Relaxed structures: HfZr3O8

One point defect at a time was put into HfZr3O8: O vacancy (site 2 of 6); O vacancy (site 3 of 6); Hf-on-Zr antisite (site 1 of 2). The perfect cell has 24 atoms. Its lattice was held, and the atoms relaxed.

A neutral O vacancy (site 2 of 6) in HfZr3O8 (Pmm2), 24-atom cell, relaxed in PBEsol (VASP):
23
Lattice="-3.5787 0 -5.164 3.5787 0 -5.164 0 -7.1555 0" pbc="T T T"
Zr 0 -7.152 -10.298
Hf 0 -3.574 -10.306
O 0 -5.416 -8.754
O 0 -1.777 -8.792
Zr -1.776 -1.792 -7.733
Zr 1.776 -1.792 -7.733
O -1.762 -7.118 -6.704
O 1.762 -7.118 -6.704
O -1.652 -3.603 -6.685
O 1.652 -3.603 -6.685
O 0 -1.746 -6.172
Zr 0 -7.023 -5.244
Hf 0 -3.542 -5.159
O -1.831 -3.594 -4.131
O 1.831 -3.594 -4.131
O -1.762 -0.036 -4.125
O 1.762 -0.036 -4.125
O 0 -5.336 -3.741
O 0 -1.979 -3.549
Zr -1.776 -5.35 -2.604
Zr 1.776 -5.35 -2.604
O 0 -5.325 -1.065
O 0 -1.81 -1.019

A neutral O vacancy (site 3 of 6) in HfZr3O8 (Pmm2), 24-atom cell, relaxed in PBEsol (VASP):
23
Lattice="-3.5787 0 -5.164 3.5787 0 -5.164 0 -7.1555 0" pbc="T T T"
O -0.008 -5.342 -8.793
O -0.008 -1.814 -8.793
Zr 1.789 -5.401 -7.712
Zr 1.789 -1.754 -7.712
O -1.789 -3.578 -6.709
O 1.789 -3.578 -6.709
O -1.789 0 -6.685
O 0.077 -5.383 -6.204
O 0.077 -1.773 -6.204
Hf 0.012 -3.578 -5.167
Hf 3.566 -3.578 -5.167
Zr -3.559 0 -5.15
Zr -0.02 0 -5.15
O -1.789 -3.578 -4.195
O 1.789 0 -4.178
O 1.789 -3.578 -4.132
O -1.789 0 -4.022
O 0.008 -5.342 -3.629
O 0.008 -1.814 -3.629
Zr 1.789 -5.359 -2.609
Zr 1.789 -1.797 -2.609
O -0.077 -5.383 -1.04
O -0.077 -1.773 -1.04

A neutral Hf-on-Zr antisite (site 1 of 2) in HfZr3O8 (Pmm2), 24-atom cell, relaxed in PBEsol (VASP):
{"group": "Amm2", "cell": {"a": 7.156, "b": 7.157, "c": 10.328}, "sites": [["Hf", "2a", 0, 0, 0.5007], ["Hf", "2b", 0.5, 0, 0.5], ["Hf", "2b", 0.5, 0, 0.9993], ["O", "4c", 0.2499, 0, 0.5995], ["O", "4c", 0.2513, 0, 0.8515], ["O", "4c", 0.2516, 0, 0.3518], ["O", "4c", 0.2518, 0, 0.1006], ["O", "4d", 0, 0.2482, 0.3995], ["O", "4d", 0, 0.2488, 0.6486], ["O", "4e", 0.5, 0.2486, 0.648], ["O", "4e", 0.5, 0.2498, 0.9003], ["Zr", "2a", 0, 0, 0.9999], ["Zr", "8f", 0.2505, 0.2498, 0.25]]}
